Relaxed structures: InSnGaF6

In InSnGaF6, every In atom was replaced by Na, Ag, Hg or Tl. Each began in the structure of InSnGaF6, and the atoms and the lattice relaxed within its symmetry.

NaSnGaF6 (P3), relaxed in r2SCAN+rVV10 (our DFT code):
{"group": "P3", "cell": {"a": 5.531, "c": 4.429}, "sites": [["F", "3d", 0.0007, 0.4267, 0.2236], ["F", "3d", 0.1106, 0.7662, 0.6762], ["Ga", "1b", "1/3", "2/3", 0.4428], ["Na", "1a", 0, 0, 0.0361], ["Sn", "1c", "2/3", "1/3", 0.5969]]}

AgSnGaF6 (P3), relaxed in r2SCAN+rVV10 (our DFT code):
{"group": "P3", "cell": {"a": 5.554, "c": 4.406}, "sites": [["Ag", "1a", 0, 0, 0.0937], ["F", "3d", 0.1145, 0.772, 0.6661], ["F", "3d", 0.4447, 0.0019, 0.2156], ["Ga", "1b", "1/3", "2/3", 0.436], ["Sn", "1c", "2/3", "1/3", 0.6004]]}

HgSnGaF6 (P3), unstable to distortion according to a learned potential, relaxed in r2SCAN+rVV10 (our DFT code):
{"group": "P3", "cell": {"a": 5.618, "c": 4.598}, "sites": [["F", "3d", 0.1504, 0.8075, 0.6655], ["F", "3d", 0.4863, 0.001, 0.224], ["Ga", "1b", "1/3", "2/3", 0.4476], ["Hg", "1a", 0, 0, 0.0911], ["Sn", "1c", "2/3", "1/3", 0.568]]}

TlSnGaF6 (P3), relaxed in r2SCAN+rVV10 (our DFT code):
{"group": "P3", "cell": {"a": 5.669, "c": 4.979}, "sites": [["F", "3d", 0.0014, 0.4918, 0.2467], ["F", "3d", 0.1563, 0.8102, 0.6552], ["Ga", "1b", "1/3", "2/3", 0.4585], ["Sn", "1c", "2/3", "1/3", 0.5478], ["Tl", "1a", 0, 0, 0.0636]]}

NaSnGaF6 (P3), held on the lattice of InSnGaF6, relaxed in rVV10 (our DFT code):
{"group": "P3", "cell": {"a": 5.795, "c": 5.025}, "sites": [["F", "3d", 0.0158, 0.4282, 0.255], ["F", "3d", 0.1007, 0.7425, 0.6776], ["Ga", "1b", "1/3", "2/3", 0.4649], ["Na", "1a", 0, 0, 0.9638], ["Sn", "1c", "2/3", "1/3", 0.5491]]}

NaSnGaF6 (P3), held on the lattice of InSnGaF6, relaxed in r2SCAN+rVV10 (our DFT code):
{"group": "P3", "cell": {"a": 5.692, "c": 4.987}, "sites": [["F", "3d", 0.0085, 0.4487, 0.2596], ["F", "3d", 0.1193, 0.7665, 0.6729], ["Ga", "1b", "1/3", "2/3", 0.4693], ["Na", "1a", 0, 0, 0.9592], ["Sn", "1c", "2/3", "1/3", 0.5494]]}

NaSnGaF6 (P3), held on the lattice of InSnGaF6, relaxed in LDA (SIESTA):
{"group": "P3", "cell": {"a": 5.608, "c": 4.649}, "sites": [["F", "3d", 0.0072, 0.4226, 0.2356], ["F", "3d", 0.1026, 0.7513, 0.6767], ["Ga", "1b", "1/3", "2/3", 0.4492], ["Na", "1a", 0, 0, 0.0095], ["Sn", "1c", "2/3", "1/3", 0.5799]]}
